Sc4Sb3P (Pm-3m)

Sc4Sb3P was modelled from ScSb (Fm-3m) by replacing 25% of the Sb by P in an ordered pattern.

How was it computed?
The geometry is from PBEsol (Quantum ESPRESSO, 40 Ry cutoff) under symmetry constraints. Values from the machine-learned potential PET-OMAD-S follow a separate relaxation.

Computing times, on virtual CPUs of a shared server
Method | k-points | One run
PBEsol (Quantum ESPRESSO) | 6×6×6 | 1.7 min on 4 CPUs
LAK (VASP) | 6×6×6 | not given
PET-OMAD-S | n/a | under 1 s on 1 CPU
One run is the wall time to compute the 8-atom cell from scratch, at fixed geometry with those k-points, plus any analysis of its bands, orbitals and charges, which differs between methods.

The formation energy's elemental references include orthorhombic P. The thermal expansion is from quasi-harmonic theory to first order, for the perfect crystal. Against 85 measured crystals, PBEsol's mean coefficient was typically 8% off in insulators and 12% in metals, mostly too low, and one time in ten a quarter off or more. The phonons were computed in supercells, with k-meshes of their own. The learned potential's expansion is only a rough guide: typically 10% off PBEsol's, and at times a third or more. The heat capacity is that of harmonic phonons and any free electrons at the static lattice, with the work of expansion. Against 97 measured crystals, PBEsol's heat capacity was typically 1.5% off, and one time in ten 5% or more.

What does the calculation predict?
Property | Method and value
Formation energy (eV/atom) | PBEsol gives −1.045, PET-OMAD-S gives −1.046
Volume per atom (Å³) | PBEsol gives 22.92, PET-OMAD-S gives 22.96
Mean linear thermal expansion coefficient at 300 K (10⁻⁶/K) | PBEsol gives 14.1, PET-OMAD-S gives 16.4
Heat capacity at constant pressure at 300 K (J/(K·mol of atoms)) | PBEsol gives 24.0, PET-OMAD-S gives 24.2

It has no band gap in PBEsol.

What is known of its stability?
At 0 K, PBEsol finds no imaginary vibration at the zone centre. Its PBEsol energy of mixing from ScSb and ScP in the Fm-3m structure is +91 meV/atom.

Where are the atoms?
data_Sc4Sb3P
_symmetry_space_group_name_H-M 'Pm-3m'
_symmetry_Int_Tables_number 221
_cell_length_a 5.682
_cell_length_b 5.682
_cell_length_c 5.682
_cell_angle_alpha 90
_cell_angle_beta 90
_cell_angle_gamma 90
loop_
_atom_site_label
_atom_site_fract_x
_atom_site_fract_y
_atom_site_fract_z
Sc1 0 0 0
Sc2 0 0.5 0.5
P1 0.5 0.5 0.5
Sb1 0 0 0.5